ZrTiSnTe6 (P3m1)

ZrTiSnTe6 was built from ZrTiSnSe6 (P3m1; itself made from SnSe2 by substitution) by replacing Se by Te.

We optimised the atoms and lattice with plane-wave r2SCAN+D3(BJ) in our DFT code, keeping the symmetry. For comparison we relaxed it with the hybrid HSE06+D3(BJ) (VASP) and rVV10 (our DFT code).

Computing times, on virtual CPUs of a shared AMD EPYC server
Method | k-points | One run
r2SCAN+D3(BJ) (our DFT code) | 9×9×2 | 90 s on 1 CPU
rVV10 (our DFT code) | 9×9×2 | 56 s on 1 CPU
HLE17 (VASP) | 9×9×2 | not given
r2SCAN+rVV10 (VASP) | 9×9×2 | not given
HSE06+D3(BJ) (VASP) | 8×8×2 | not given
One run is the wall time to compute the 9-atom cell from scratch, at fixed geometry with those k-points, plus any analysis of its bands, orbitals and charges, which differs between methods. HSE06+D3(BJ) (VASP) takes its exact exchange from every second k-point along each axis.

HSE06+D3(BJ) (VASP): In tests on layered crystals, this functional made a layer's own lattice about 1% too small, and put the layers about 3% too close. HSE06+D3(BJ) tends to make a metal's bands too wide and its moments too large, so a GGA is often nearer to measurement. The density of states is a broadened average over interpolated bands, and can be 20% or more from the value at the Fermi level itself.

The crystal is trigonal (P3m1). Its primitive cell in JSON:
{"lattice_angstrom": [[0.0, 1.9863, -3.4405], [0.0, 1.9863, 3.4405], [19.9003, 0.0, 0.0]], "species": ["Ti", "Te", "Te", "Te", "Te", "Te", "Te", "Zr", "Sn"], "fractional": [[0.0, 0.0, 0.6676], [0.6667, 0.3333, 0.2466], [0.3333, 0.6667, 0.0849], [0.6667, 0.3333, 0.5867], [0.3333, 0.6667, 0.4267], [0.6667, 0.3333, 0.9065], [0.3333, 0.6667, 0.7487], [0.0, 0.0, 0.9958], [0.0, 0.0, 0.3366]]}

At 0 K, r2SCAN+D3(BJ) finds no imaginary vibration at the zone centre.

Property | r2SCAN+D3(BJ) | HSE06+D3(BJ) | rVV10
Formation energy (eV/atom) | −0.656 | −0.649 | −0.496
Volume per atom (Å³) | 30.22 | 27.38 | 31.12
Bulk modulus (GPa) | n/a | n/a | 31
Density of states at E_F (states/eV per atom) | 0.34 | 0.23 | 0.52
Shear modulus (GPa) | n/a | n/a | 12

It has no band gap in r2SCAN+D3(BJ), and the states at the Fermi level are mainly Te p and Ti d. It has none in HSE06+D3(BJ) either.